Relaxed structures: In4TeSeS2

In In4TeSeS2, every In atom was replaced by Al or Ga. Each began in the structure of In4TeSeS2, and the atoms and the lattice relaxed within its symmetry.

In4TeSeS2 (P3m1), relaxed in PBE+D3(BJ) (GPAW):
{"group": "P3m1", "cell": {"a": 4.021, "c": 33.105}, "sites": [["In", "1a", 0, 0, 0.0922], ["In", "1a", 0, 0, 0.1758], ["In", "1a", 0, 0, 0.5719], ["In", "1a", 0, 0, 0.6562], ["In", "1c", "2/3", "1/3", 0.336], ["In", "1c", "2/3", "1/3", 0.4204], ["In", "1c", "2/3", "1/3", 0.8355], ["In", "1c", "2/3", "1/3", 0.9194], ["S", "1a", 0, 0, 0.303], ["S", "1a", 0, 0, 0.4534], ["S", "1a", 0, 0, 0.9527], ["S", "1c", "2/3", "1/3", 0.5392], ["Se", "1c", "2/3", "1/3", 0.2147], ["Se", "1c", "2/3", "1/3", 0.6953], ["Te", "1a", 0, 0, 0.7887], ["Te", "1c", "2/3", "1/3", 0.0454]]}

Al4TeSeS2 (P3m1), relaxed in PBE+D3(BJ) (GPAW):
{"group": "P3m1", "cell": {"a": 3.726, "c": 32.367}, "sites": [["Al", "1a", 0, 0, 0.0944], ["Al", "1a", 0, 0, 0.1734], ["Al", "1a", 0, 0, 0.5747], ["Al", "1a", 0, 0, 0.6539], ["Al", "1c", "2/3", "1/3", 0.3387], ["Al", "1c", "2/3", "1/3", 0.418], ["Al", "1c", "2/3", "1/3", 0.8381], ["Al", "1c", "2/3", "1/3", 0.9172], ["S", "1a", 0, 0, 0.3083], ["S", "1a", 0, 0, 0.4484], ["S", "1a", 0, 0, 0.9476], ["S", "1c", "2/3", "1/3", 0.5444], ["Se", "1c", "2/3", "1/3", 0.2098], ["Se", "1c", "2/3", "1/3", 0.6904], ["Te", "1a", 0, 0, 0.7933], ["Te", "1c", "2/3", "1/3", 0.0496]]}

Ga4TeSeS2 (P3m1), relaxed in PBE+D3(BJ) (GPAW):
{"group": "P3m1", "cell": {"a": 3.775, "c": 31.735}, "sites": [["Ga", "1a", 0, 0, 0.0947], ["Ga", "1a", 0, 0, 0.1716], ["Ga", "1a", 0, 0, 0.5765], ["Ga", "1a", 0, 0, 0.654], ["Ga", "1c", "2/3", "1/3", 0.339], ["Ga", "1c", "2/3", "1/3", 0.4166], ["Ga", "1c", "2/3", "1/3", 0.8388], ["Ga", "1c", "2/3", "1/3", 0.9159], ["S", "1a", 0, 0, 0.3072], ["S", "1a", 0, 0, 0.4486], ["S", "1a", 0, 0, 0.9481], ["S", "1c", "2/3", "1/3", 0.5447], ["Se", "1c", "2/3", "1/3", 0.209], ["Se", "1c", "2/3", "1/3", 0.6915], ["Te", "1a", 0, 0, 0.794], ["Te", "1c", "2/3", "1/3", 0.0498]]}
